Crystal record: CdZnGeS4 (Imma)

The starting structure is that of CdGa2O4 (Fd-3m), with Ga replaced by equal parts of Zn and Ge and O replaced by S in one ordered arrangement.

The DFT code relaxed the cell in PBE, with the DFT code's soft PAW datasets, plane waves to 420 eV, Gaussian smearing of 0.02 eV. A copy was also relaxed with the machine-learned potential PET-MAD-S 1.6+D3(BJ) and r2SCAN.

Computing times, on virtual CPUs of a shared Intel Xeon (Granite Rapids) server
Method | k-points | One run
PBE | 4×4×4 | 71 s on 1 CPU
r2SCAN | 4×4×4 | 69 s on 1 CPU
HSE03 | 3×3×3 | 3.9 min on 2 CPUs
PET-MAD-S 1.6+D3(BJ) | n/a | under 1 s on 1 CPU
One run is the wall time to compute the 14-atom cell from scratch, at fixed geometry with those k-points, plus any analysis of its bands, orbitals and charges, which differs between methods.

The formation energy's elemental references include the S8 molecule.

Band gap (eV): PBE gives 0.00, r2SCAN gives 0.36
Formation energy (eV/atom): PBE gives −0.393, PET-MAD-S 1.6+D3(BJ) gives −0.608, r2SCAN gives −0.526
Volume per atom (Å³): PBE gives 20.86, PET-MAD-S 1.6+D3(BJ) gives 19.87, r2SCAN gives 20.30
Bulk modulus (GPa): PBE gives 67, PET-MAD-S 1.6+D3(BJ) gives 81
Harmonic-mean electron mass (m_e): r2SCAN gives 0.176

It has no band gap in PBE.

At 0 K, PBE finds no imaginary vibration at the zone centre.

The crystal is orthorhombic (Imma). Its primitive cell in extended XYZ format, in Å:
14
Lattice="-3.735 3.7148 5.2615 3.735 -3.7148 5.2615 3.735 3.7148 -5.2615" pbc="T T T"
S 3.735 0.18 2.683
S 2.087 -1.857 5.509
S 0 0.18 2.579
S 1.648 1.857 0.247
S 3.735 3.535 2.683
S 2.087 1.857 5.014
S 0 3.535 2.579
S 1.648 5.572 -0.247
Zn 0 3.715 0
Zn 0 0 0
Ge -1.867 1.857 2.631
Ge 1.867 1.857 2.631
Cd 0 1.857 6.366
Cd 3.735 1.857 -1.105